Crystal record: Mg3Se2Te (I-4m2)

This crystal was modelled from Zn3Se2Te (I-4m2; itself made from ZnSe by substitution) by replacing Zn by Mg.

VASP relaxed the cell in PBEsol, with PBE PAW potentials (Mg, Se, Te), a 450 eV cutoff, Gaussian smearing of 0.02 eV. That geometry also served for the hybrid HSE06@PBE (GPAW) and LDA+SOC (GPAW).

Computing times, on virtual CPUs of a shared Intel Xeon server
Method | k-points | One run
PBEsol (VASP) | 6×6×6 | not given
LDA+SOC (GPAW) | 6×6×6 | 5.1 min on 2 CPUs
SCAN (GPAW) | 6×6×6 | 5.6 min on 8 CPUs
HSE06@PBE (GPAW) | 4×4×4 | 12 min on 2 CPUs
One run is the wall time to compute the 6-atom cell from scratch, at fixed geometry with those k-points, plus any analysis of its bands, orbitals and charges, which differs between methods.

For the thermal conductivity, force constants were fitted to randomly displaced supercells, with k-meshes of their own, for the phonons' Boltzmann equation with three-phonon, four-phonon and isotope scattering. The crystal is perfect, ordered and at its 0 K volume, and conduction by electrons is left out. With PBEsol, half of 51 measured crystals came within a fifth and nine in ten within a factor of 1.7, not counting the softest and most anharmonic, for which no value is given. A random alloy can conduct several times less than an ordered one. A learned potential lacks long-range dipole forces, and is typically 10 to 25% from DFT.

Tetragonal, I-4m2 (No. 119), with a = 4.330 Å, c = 18.177 Å
Mg 4e (0, 0, 0.1564), 2b (0, 0, 1/2)
Se 4f (0, 1/2, 0.0779)
Te 2d (1/2, 0, 1/4)

Property | Method and value
Band gap (eV) | PBEsol gives 1.95, HSE06@PBE gives 2.84, LDA+SOC gives 1.66
Formation energy (eV/atom) | PBEsol gives −1.069
Volume per atom (Å³) | PBEsol gives 28.40
Mean lattice thermal conductivity at 300 K (W/(m K)) | PBEsol gives 8.13

In PBEsol the gap is indirect; the valence edge is mainly Te p; the conduction edge is mainly Se s and Mg s.

At 0 K, PBEsol finds no imaginary vibration at the zone centre.